Ca2SbVO6 (P21/c)

This crystal was modelled from Ca2InVO6 (P21/c; itself made from SrSnO3 by substitution) by replacing In by Sb.

We optimised the atoms and lattice with plane-wave PBE in VASP, keeping the symmetry. We then ran LAK (VASP) on the result. For comparison we relaxed it with the machine-learned potential CHGNet 0.3.0.

Computing times, on virtual CPUs of a shared server
Method | k-points | One run
PBE (VASP) | 4×6×6 | 3.5 min on 16 CPUs
LAK (VASP) | 4×6×6 | 33 min on 16 CPUs
CHGNet 0.3.0 | n/a | under 1 s on 1 CPU
One run is the wall time to compute the 20-atom cell from scratch, at fixed geometry with those k-points, plus any analysis of its bands, orbitals and charges, which differs between methods.

PBE often misses the gap of magnetic compounds like this one. The density of states is a broadened average over interpolated bands, and can be 20% or more from the value at the Fermi level itself. Bulk Ca2SbVO6 was computed with parallel spins. At its relaxed geometry under PBE, one antiparallel start ends about 155 meV per magnetic atom higher, and no other order was tried.

The crystal is monoclinic, P21/c (No. 14), with a = 7.899 Å, b = 5.476 Å, c = 5.583 Å, β = 90.3°. Its sites are O 4e (0.536, 0.219, 0.220), 4e (0.059, 0.694, 0.303), 4e (0.248, 0.094, 0.467); Ca 4e (0.279, 0.991, 0.044); V 2d (1/2, 0, 1/2); Sb 2c (0, 0, 1/2).

At 0 K, CHGNet 0.3.0 finds no imaginary vibration in a supercell of 80 atoms.

Property | Method and value
Formation energy (eV/atom) | PBE gives −2.371
Spin moment per atom (μB) | PBE gives 0.16, LAK gives 0.18
Volume per atom (Å³) | PBE gives 12.08, CHGNet 0.3.0 gives 12.21
Bulk modulus (GPa) | CHGNet 0.3.0 gives 131
Density of states within 0.4 eV of E_F (states/eV per atom) | PBE gives 0.27, LAK gives 0.18

It has no band gap in PBE, and the states at the Fermi level are mainly V d.